Relaxed structures: Ru2Cu3

Biaxial strain was applied to Ru2Cu3 in the (0001) plane. Positive strain is tensile. Indices refer to the conventional cell of the ordered crystal (R-3m). On the cubic axes of the simpler crystal in which Ru and Cu aren't told apart, (0001) is of the type {111}. The atoms and the rest of the lattice relaxed, so that the only stress is the imposed one.

Ru2Cu3 (R-3m), -0.5% biaxial strain in the (0001) plane, relaxed in PBEsol (VASP):
{"group": "R-3m", "cell": {"a": 2.613, "c": 31.401}, "sites": [["Cu", "3b", 0, 0, 0.5], ["Cu", "6c", 0, 0, 0.1027], ["Ru", "6c", 0, 0, 0.3002]]}

Ru2Cu3 (R-3m), -1% biaxial strain in the (0001) plane, relaxed in PBEsol (VASP):
{"group": "R-3m", "cell": {"a": 2.6, "c": 31.511}, "sites": [["Cu", "3b", 0, 0, 0.5], ["Cu", "6c", 0, 0, 0.1026], ["Ru", "6c", 0, 0, 0.3002]]}

Ru2Cu3 (R-3m), -1.5% biaxial strain in the (0001) plane, relaxed in PBEsol (VASP):
{"group": "R-3m", "cell": {"a": 2.586, "c": 31.619}, "sites": [["Cu", "3b", 0, 0, 0.5], ["Cu", "6c", 0, 0, 0.1026], ["Ru", "6c", 0, 0, 0.3002]]}

Ru2Cu3 (R-3m), -1.5% biaxial strain in the (0001) plane, other dimensions held, relaxed in PBEsol (VASP):
{"group": "R-3m", "cell": {"a": 2.586, "c": 31.289}, "sites": [["Cu", "3b", 0, 0, 0.5], ["Cu", "6c", 0, 0, 0.1028], ["Ru", "6c", 0, 0, 0.3]]}
